Relaxed structures: ScAgZn2

One point defect at a time was put into ScAgZn2: Sc vacancy; Zn vacancy (next to 4 Sc and 4 Zn). The perfect cell has 32 atoms. Its lattice was held, and the atoms relaxed.

A neutral Sc vacancy in ScAgZn2 (F-43m), 32-atom cell, relaxed in r2SCAN:
{"group": "F-43m", "cell": {"a": 12.848}, "sites": [["Ag", "16e", 0.1203, 0.1203, 0.3797], ["Ag", "16e", 0.1636, 0.1636, 0.8364], ["Sc", "4c", 0.25, 0.25, 0.25], ["Sc", "24f", 0, 0, 0.2317], ["Zn", "4a", 0, 0, 0], ["Zn", "4b", 0, 0, 0.5], ["Zn", "16e", 0.1249, 0.1249, 0.6249], ["Zn", "16e", 0.1286, 0.1286, 0.1286], ["Zn", "24g", 0.0097, 0.25, 0.25]]}

A neutral Sc vacancy in ScAgZn2 (F-43m), 32-atom cell, relaxed in PBEsol:
{"group": "F-43m", "cell": {"a": 12.749}, "sites": [["Ag", "16e", 0.1206, 0.1206, 0.3794], ["Ag", "16e", 0.1635, 0.1635, 0.8365], ["Sc", "4c", 0.25, 0.25, 0.25], ["Sc", "24f", 0, 0, 0.232], ["Zn", "4a", 0, 0, 0], ["Zn", "4b", 0, 0, 0.5], ["Zn", "16e", 0.1249, 0.1249, 0.6249], ["Zn", "16e", 0.1287, 0.1287, 0.1287], ["Zn", "24g", 0.0095, 0.25, 0.25]]}

A neutral Zn vacancy (next to 4 Sc and 4 Zn) in ScAgZn2 (F-43m), 32-atom cell, relaxed in r2SCAN:
{"group": "F-43m", "cell": {"a": 12.848}, "sites": [["Ag", "4c", 0.25, 0.25, 0.25], ["Ag", "4d", 0.25, 0.25, 0.75], ["Ag", "24f", 0, 0, 0.2529], ["Sc", "16e", 0.1166, 0.1166, 0.1166], ["Sc", "16e", 0.1258, 0.1258, 0.6258], ["Zn", "4b", 0, 0, 0.5], ["Zn", "16e", 0.1254, 0.1254, 0.3746], ["Zn", "16e", 0.1271, 0.1271, 0.8729], ["Zn", "24g", 0.0039, 0.25, 0.25]]}

A neutral Zn vacancy (next to 4 Sc and 4 Zn) in ScAgZn2 (F-43m), 32-atom cell, relaxed in PBEsol:
{"group": "F-43m", "cell": {"a": 12.749}, "sites": [["Ag", "4c", 0.25, 0.25, 0.25], ["Ag", "4d", 0.25, 0.25, 0.75], ["Ag", "24f", 0, 0, 0.2535], ["Sc", "16e", 0.1159, 0.1159, 0.1159], ["Sc", "16e", 0.1259, 0.1259, 0.6259], ["Zn", "4b", 0, 0, 0.5], ["Zn", "16e", 0.1255, 0.1255, 0.3745], ["Zn", "16e", 0.1269, 0.1269, 0.8731], ["Zn", "24g", 0.0045, 0.25, 0.25]]}
